Relaxed structures: InAs

In InAs, one In atom in 27 was replaced by Zr or Hf. All runs used one cell of 54 atoms, in which the atoms and the lattice relaxed.

InAs (F-43m), relaxed in vdW-DF3-opt1 (Quantum ESPRESSO):
{"group": "F-43m", "cell": {"a": 6.082}, "sites": [["As", "4d", 0.25, 0.25, 0.75], ["In", "4a", 0, 0, 0]]}

InAs (F-43m), relaxed in r2SCAN+D3(BJ)-ATM (our DFT code):
{"group": "F-43m", "cell": {"a": 6.084}, "sites": [["As", "4d", 0.25, 0.25, 0.75], ["In", "4a", 0, 0, 0]]}

Zr substituting for In in InAs (F-43m), 1 in 27, relaxed in r2SCAN (our DFT code):
{"group": "F-43m", "cell": {"a": 18.359}, "sites": [["As", "4d", 0.25, 0.25, 0.75], ["As", "16e", 0.0826, 0.0826, 0.0826], ["As", "16e", 0.0833, 0.0833, 0.4167], ["As", "24g", 0.0839, 0.25, 0.25], ["As", "48h", 0.0832, 0.0832, 0.7498], ["In", "16e", 0.1664, 0.1664, 0.3336], ["In", "16e", 0.1667, 0.1667, 0.6667], ["In", "24f", 0, 0, 0.3337], ["In", "48h", 0.0006, 0.1674, 0.8326], ["Zr", "4a", 0, 0, 0]]}

Zr substituting for In in InAs (F-43m), 1 in 27, relaxed in PBEsol (our DFT code):
{"group": "F-43m", "cell": {"a": 18.292}, "sites": [["As", "4d", 0.25, 0.25, 0.75], ["As", "16e", 0.0823, 0.0823, 0.0823], ["As", "16e", 0.0833, 0.0833, 0.4167], ["As", "24g", 0.084, 0.25, 0.25], ["As", "48h", 0.0831, 0.0831, 0.7498], ["In", "16e", 0.1663, 0.1663, 0.3337], ["In", "16e", 0.1667, 0.1667, 0.6667], ["In", "24f", 0, 0, 0.3339], ["In", "48h", 0.0008, 0.1674, 0.8326], ["Zr", "4a", 0, 0, 0]]}

Zr substituting for In in InAs (F-43m), 1 in 27, relaxed in vdW-DF3-opt1 (Quantum ESPRESSO):
{"group": "F-43m", "cell": {"a": 18.272}, "sites": [["As", "4d", 0.25, 0.25, 0.75], ["As", "16e", 0.0823, 0.0823, 0.0823], ["As", "16e", 0.0833, 0.0833, 0.4167], ["As", "24g", 0.0841, 0.25, 0.25], ["As", "48h", 0.0831, 0.0831, 0.7498], ["In", "16e", 0.1663, 0.1663, 0.3337], ["In", "16e", 0.1667, 0.1667, 0.6667], ["In", "24f", 0, 0, 0.3339], ["In", "48h", 0.0008, 0.1675, 0.8325], ["Zr", "4a", 0, 0, 0]]}

Zr substituting for In in InAs (F-43m), 1 in 27, relaxed in r2SCAN+D3(BJ)-ATM (our DFT code):
{"group": "F-43m", "cell": {"a": 18.285}, "sites": [["As", "4d", 0.25, 0.25, 0.75], ["As", "16e", 0.0827, 0.0827, 0.0827], ["As", "16e", 0.0833, 0.0833, 0.4167], ["As", "24g", 0.0838, 0.25, 0.25], ["As", "48h", 0.0832, 0.0832, 0.7498], ["In", "16e", 0.1664, 0.1664, 0.3336], ["In", "16e", 0.1667, 0.1667, 0.6667], ["In", "24f", 0, 0, 0.3336], ["In", "48h", 0.0005, 0.1673, 0.8327], ["Zr", "4a", 0, 0, 0]]}

Zr substituting for In in InAs (F-43m), 1 in 27, relaxed in HSE06 (our DFT code):
{"group": "F-43m", "cell": {"a": 18.365}, "sites": [["As", "4d", 0.25, 0.25, 0.75], ["As", "16e", 0.0826, 0.0826, 0.0826], ["As", "16e", 0.0833, 0.0833, 0.4167], ["As", "24g", 0.0839, 0.25, 0.25], ["As", "48h", 0.0832, 0.0832, 0.7498], ["In", "16e", 0.1663, 0.1663, 0.3337], ["In", "16e", 0.1667, 0.1667, 0.6667], ["In", "24f", 0, 0, 0.3337], ["In", "48h", 0.0008, 0.1674, 0.8326], ["Zr", "4a", 0, 0, 0]]}

Hf substituting for In in InAs (F-43m), 1 in 27, relaxed in r2SCAN (our DFT code):
{"group": "F-43m", "cell": {"a": 18.361}, "sites": [["As", "4d", 0.25, 0.25, 0.75], ["As", "16e", 0.0818, 0.0818, 0.0818], ["As", "16e", 0.0833, 0.0833, 0.4167], ["As", "24g", 0.084, 0.25, 0.25], ["As", "48h", 0.0831, 0.0831, 0.7498], ["Hf", "4a", 0, 0, 0], ["In", "16e", 0.1664, 0.1664, 0.3336], ["In", "16e", 0.1667, 0.1667, 0.6667], ["In", "24f", 0, 0, 0.334], ["In", "48h", 0.0009, 0.1674, 0.8326]]}

Hf substituting for In in InAs (F-43m), 1 in 27, relaxed in PBEsol (our DFT code):
{"group": "F-43m", "cell": {"a": 18.288}, "sites": [["As", "4d", 0.25, 0.25, 0.75], ["As", "16e", 0.0817, 0.0817, 0.0817], ["As", "16e", 0.0833, 0.0833, 0.4167], ["As", "24g", 0.084, 0.25, 0.25], ["As", "48h", 0.0831, 0.0831, 0.7497], ["Hf", "4a", 0, 0, 0], ["In", "16e", 0.1663, 0.1663, 0.3337], ["In", "16e", 0.1667, 0.1667, 0.6667], ["In", "24f", 0, 0, 0.334], ["In", "48h", 0.0009, 0.1674, 0.8326]]}

Hf substituting for In in InAs (F-43m), 1 in 27, relaxed in vdW-DF3-opt1 (Quantum ESPRESSO):
{"group": "F-43m", "cell": {"a": 18.266}, "sites": [["As", "4d", 0.25, 0.25, 0.75], ["As", "16e", 0.0817, 0.0817, 0.0817], ["As", "16e", 0.0833, 0.0833, 0.4167], ["As", "24g", 0.084, 0.25, 0.25], ["As", "48h", 0.0831, 0.0831, 0.7497], ["Hf", "4a", 0, 0, 0], ["In", "16e", 0.1663, 0.1663, 0.3337], ["In", "16e", 0.1667, 0.1667, 0.6667], ["In", "24f", 0, 0, 0.334], ["In", "48h", 0.0008, 0.1674, 0.8326]]}

Hf substituting for In in InAs (F-43m), 1 in 27, relaxed in r2SCAN+D3(BJ)-ATM (our DFT code):
{"group": "F-43m", "cell": {"a": 18.288}, "sites": [["As", "4d", 0.25, 0.25, 0.75], ["As", "16e", 0.0819, 0.0819, 0.0819], ["As", "16e", 0.0833, 0.0833, 0.4167], ["As", "24g", 0.084, 0.25, 0.25], ["As", "48h", 0.0832, 0.0832, 0.7498], ["Hf", "4a", 0, 0, 0], ["In", "16e", 0.1664, 0.1664, 0.3336], ["In", "16e", 0.1667, 0.1667, 0.6667], ["In", "24f", 0, 0, 0.3339], ["In", "48h", 0.0008, 0.1674, 0.8326]]}

Hf substituting for In in InAs (F-43m), 1 in 27, relaxed in HSE06 (our DFT code):
{"group": "F-43m", "cell": {"a": 18.369}, "sites": [["As", "4d", 0.25, 0.25, 0.75], ["As", "16e", 0.0821, 0.0821, 0.0821], ["As", "16e", 0.0833, 0.0833, 0.4167], ["As", "24g", 0.084, 0.25, 0.25], ["As", "48h", 0.0831, 0.0831, 0.7497], ["Hf", "4a", 0, 0, 0], ["In", "16e", 0.1663, 0.1663, 0.3337], ["In", "16e", 0.1667, 0.1667, 0.6667], ["In", "24f", 0, 0, 0.3339], ["In", "48h", 0.001, 0.1675, 0.8325]]}
